Relaxed structures: GeSi3O8

The Si and Ge atoms of GeSi3O8 were arranged in different patterns on the sites that they share. All patterns used one cell of 24 atoms with 8 of these sites, and the atoms and the lattice relaxed.

GeSi3O8 (P312), unstable to distortion according to a learned potential, relaxed in PBEsol (VASP):
{"group": "P312", "cell": {"a": 5.083, "c": 17.508}, "sites": [["Ge", "2i", "2/3", "1/3", 0.3438], ["O", "1a", 0, 0, 0], ["O", "1b", 0, 0, 0.5], ["O", "2i", "2/3", "1/3", 0.2457], ["O", "6l", 0.3204, 0.0415, 0.6232], ["O", "6l", 0.3334, 0.0843, 0.1228], ["Si", "2g", 0, 0, 0.092], ["Si", "2g", 0, 0, 0.408], ["Si", "2i", "2/3", "1/3", 0.1537]]}
